Magnetic moments of BaFeNO5 (Cm)

The starting structure is that of BaBiNO5 (Cm), with Bi replaced by Fe.

Method
VASP relaxed the atoms and the lattice in PBE+U, with PBE PAW potentials (N, O, Fe_pv, Ba_sv_GW), a 520 eV cutoff, Gaussian smearing of 0.05 eV, U = 5.3 eV on Fe d and 5×5×4 k-points along the computed cell's own vectors. r2SCAN was run once at that geometry, with no U, from the same starting spins. The spins are collinear and spin–orbit coupling is left out, so no moment has an orbital part. An atom's moment is the part within a sphere round it, so the atoms' moments needn't add up to the cell's. In a test, such moments on V to Ni lay typically 0.2 to 0.4 μB from measured ordered moments. In a test, a search of spin orders like the one below ended with antiparallel spins for three in four known antiferromagnets, and with parallel ones for seven in eight ferromagnets.

Computing times, on virtual CPUs of a shared Intel Xeon server
Method | k-points | Work | Runs | Total CPU time
PBE+U (VASP) | 5×5×4 | 1 cell of 16 atoms, relaxed | 19 | 6.2 h
r2SCAN (VASP) | 5×5×4 | 1 cell of 16 atoms, fixed geometry | 1 | 94 min
A total includes any relaxation, mostly from another method's geometry, and further runs for band edges, spin states, other properties or references, whose cells and meshes can differ.

The atoms moved far, or the cell changed much in shape, as it relaxed. So its bonds may not be those of the starting structure. The PBE+U formation energy is against the pure elements, each relaxed by the same method but with no U on Fe. It includes the fitted corrections of Wang et al. (2021) that the Materials Project uses: −0.687 eV for each O and −2.256 eV for each Fe. In a test on known compounds, such values lay typically 0.05 eV per atom from measured enthalpies, and over 0.18 in one case of ten. It doesn't show whether the crystal is stable against other compounds.

Structure
The crystal is monoclinic (Cm). Its 16-atom cell in JSON:
{"lattice_angstrom": [[2.8601, -7.3046, 0.0059], [2.8601, 7.3046, 0.0059], [-0.023, 0.0, 6.3763]], "species": ["N", "N", "O", "O", "O", "O", "O", "O", "O", "O", "O", "O", "Fe", "Fe", "Ba", "Ba"], "fractional": [[0.9903, 0.9903, 0.4834], [0.4791, 0.4791, 0.9856], [0.0216, 0.5106, 0.7207], [0.5118, 0.0134, 0.3027], [0.0134, 0.5118, 0.3027], [0.5106, 0.0216, 0.7207], [0.0637, 0.0637, 0.2963], [0.8764, 0.0267, 0.5777], [0.0267, 0.8764, 0.5777], [0.4993, 0.6502, 0.0288], [0.6502, 0.4993, 0.0288], [0.2776, 0.2776, 0.8988], [0.257, 0.769, 0.5119], [0.769, 0.257, 0.5119], [0.1781, 0.8641, 0.0096], [0.8641, 0.1781, 0.0096]]}

Spin moments in μB, in the same order of atoms:
PBE+U: 0.00 0.00 0.25 0.25 0.25 0.25 0.00 0.02 0.02 0.00 0.00 0.00 4.25 4.25 0.01 0.01
r2SCAN: 0.00 0.00 0.21 0.20 0.20 0.21 0.00 0.03 0.03 0.00 0.00 0.00 3.76 3.76 0.01 0.01

Results
Property | Method and value
Net spin moment of the 16-atom cell | PBE+U gives 10.00 μB, r2SCAN gives 8.81 μB
Formation energy | PBE+U gives −1.723 eV/atom
Volume | PBE+U gives 16.65 Å³ per atom

In PBE+U the state given has parallel spins, and a gap at the computed k-points. Its spins started with sizes of 5 μB on Fe. The crystal was first relaxed from a start with parallel spins, and one other pattern of signs was then tried at that geometry. The first state is the one given. The other had antiparallel spins that cancel, and lay 19 meV per atom of Fe above it. An order that wasn't tried may lie lower. The relaxation kept the symmetry of the atoms and their starting spins. Any distortions of under 0.02 Å were then averaged out. r2SCAN reached another spin state than PBE+U did.